Relaxed structures: CaAgSb

In CaAgSb, every Sb atom was replaced by As or Bi. Each began in the structure of CaAgSb, and the atoms and the lattice relaxed within its symmetry.

CaAgSb (F-43m), relaxed in PBEsol (VASP):
{"group": "F-43m", "cell": {"a": 6.72}, "sites": [["Ag", "4c", 0.25, 0.25, 0.25], ["Ca", "4a", 0, 0, 0], ["Sb", "4b", 0, 0, 0.5]]}

CaAgSb (F-43m), relaxed in WC (ABINIT):
{"group": "F-43m", "cell": {"a": 6.723}, "sites": [["Ag", "4c", 0.25, 0.25, 0.25], ["Ca", "4a", 0, 0, 0], ["Sb", "4b", 0, 0, 0.5]]}

CaAgSb (F-43m), relaxed in r2SCAN+D3(BJ) (VASP):
{"group": "F-43m", "cell": {"a": 6.747}, "sites": [["Ag", "4c", 0.25, 0.25, 0.25], ["Ca", "4a", 0, 0, 0], ["Sb", "4b", 0, 0, 0.5]]}

CaAgSb (F-43m), relaxed in r2SCAN-L (VASP):
{"group": "F-43m", "cell": {"a": 6.803}, "sites": [["Ag", "4c", 0.25, 0.25, 0.25], ["Ca", "4a", 0, 0, 0], ["Sb", "4b", 0, 0, 0.5]]}

CaAgSb (F-43m), relaxed in HSE06 (VASP):
{"group": "F-43m", "cell": {"a": 6.812}, "sites": [["Ag", "4c", 0.25, 0.25, 0.25], ["Ca", "4a", 0, 0, 0], ["Sb", "4b", 0, 0, 0.5]]}

CaAgSb (F-43m), relaxed in B1WC (VASP):
{"group": "F-43m", "cell": {"a": 6.721}, "sites": [["Ag", "4c", 0.25, 0.25, 0.25], ["Ca", "4a", 0, 0, 0], ["Sb", "4b", 0, 0, 0.5]]}

CaAgAs (F-43m), relaxed in r2SCAN (VASP):
{"group": "F-43m", "cell": {"a": 6.532}, "sites": [["Ag", "4c", 0.25, 0.25, 0.25], ["As", "4b", 0, 0, 0.5], ["Ca", "4a", 0, 0, 0]]}

CaAgAs (F-43m), relaxed in PBEsol (VASP):
{"group": "F-43m", "cell": {"a": 6.47}, "sites": [["Ag", "4c", 0.25, 0.25, 0.25], ["As", "4b", 0, 0, 0.5], ["Ca", "4a", 0, 0, 0]]}

CaAgAs (F-43m), relaxed in WC (ABINIT):
{"group": "F-43m", "cell": {"a": 6.472}, "sites": [["Ag", "4c", 0.25, 0.25, 0.25], ["As", "4b", 0, 0, 0.5], ["Ca", "4a", 0, 0, 0]]}

CaAgAs (F-43m), relaxed in r2SCAN+D3(BJ) (VASP):
{"group": "F-43m", "cell": {"a": 6.484}, "sites": [["Ag", "4c", 0.25, 0.25, 0.25], ["As", "4b", 0, 0, 0.5], ["Ca", "4a", 0, 0, 0]]}

CaAgAs (F-43m), relaxed in r2SCAN-L (VASP):
{"group": "F-43m", "cell": {"a": 6.547}, "sites": [["Ag", "4c", 0.25, 0.25, 0.25], ["As", "4b", 0, 0, 0.5], ["Ca", "4a", 0, 0, 0]]}

CaAgAs (F-43m), relaxed in HSE06 (VASP):
{"group": "F-43m", "cell": {"a": 6.543}, "sites": [["Ag", "4c", 0.25, 0.25, 0.25], ["As", "4b", 0, 0, 0.5], ["Ca", "4a", 0, 0, 0]]}

CaAgAs (F-43m), relaxed in B1WC (VASP):
{"group": "F-43m", "cell": {"a": 6.463}, "sites": [["Ag", "4c", 0.25, 0.25, 0.25], ["As", "4b", 0, 0, 0.5], ["Ca", "4a", 0, 0, 0]]}

CaAgBi (F-43m), relaxed in PBEsol (VASP):
{"group": "F-43m", "cell": {"a": 6.858}, "sites": [["Ag", "4c", 0.25, 0.25, 0.25], ["Bi", "4b", 0, 0, 0.5], ["Ca", "4a", 0, 0, 0]]}

CaAgBi (F-43m), relaxed in WC (ABINIT):
{"group": "F-43m", "cell": {"a": 6.862}, "sites": [["Ag", "4c", 0.25, 0.25, 0.25], ["Bi", "4b", 0, 0, 0.5], ["Ca", "4a", 0, 0, 0]]}

CaAgBi (F-43m), relaxed in r2SCAN+D3(BJ) (VASP):
{"group": "F-43m", "cell": {"a": 6.88}, "sites": [["Ag", "4c", 0.25, 0.25, 0.25], ["Bi", "4b", 0, 0, 0.5], ["Ca", "4a", 0, 0, 0]]}

CaAgBi (F-43m), relaxed in r2SCAN-L (VASP):
{"group": "F-43m", "cell": {"a": 6.95}, "sites": [["Ag", "4c", 0.25, 0.25, 0.25], ["Bi", "4b", 0, 0, 0.5], ["Ca", "4a", 0, 0, 0]]}

CaAgAs (F-43m), held on the lattice of CaAgSb, relaxed in r2SCAN (VASP):
{"group": "F-43m", "cell": {"a": 6.798}, "sites": [["Ag", "4c", 0.25, 0.25, 0.25], ["As", "4b", 0, 0, 0.5], ["Ca", "4a", 0, 0, 0]]}

CaAgAs (F-43m), held on the lattice of CaAgSb, relaxed in PBEsol (VASP):
{"group": "F-43m", "cell": {"a": 6.72}, "sites": [["Ag", "4c", 0.25, 0.25, 0.25], ["As", "4b", 0, 0, 0.5], ["Ca", "4a", 0, 0, 0]]}

CaAgAs (F-43m), held on the lattice of CaAgSb, relaxed in WC (ABINIT):
{"group": "F-43m", "cell": {"a": 6.723}, "sites": [["Ag", "4c", 0.25, 0.25, 0.25], ["As", "4b", 0, 0, 0.5], ["Ca", "4a", 0, 0, 0]]}

CaAgAs (F-43m), held on the lattice of CaAgSb, relaxed in r2SCAN+D3(BJ) (VASP):
{"group": "F-43m", "cell": {"a": 6.747}, "sites": [["Ag", "4c", 0.25, 0.25, 0.25], ["As", "4b", 0, 0, 0.5], ["Ca", "4a", 0, 0, 0]]}

CaAgAs (F-43m), held on the lattice of CaAgSb, relaxed in r2SCAN-L (VASP):
{"group": "F-43m", "cell": {"a": 6.803}, "sites": [["Ag", "4c", 0.25, 0.25, 0.25], ["As", "4b", 0, 0, 0.5], ["Ca", "4a", 0, 0, 0]]}
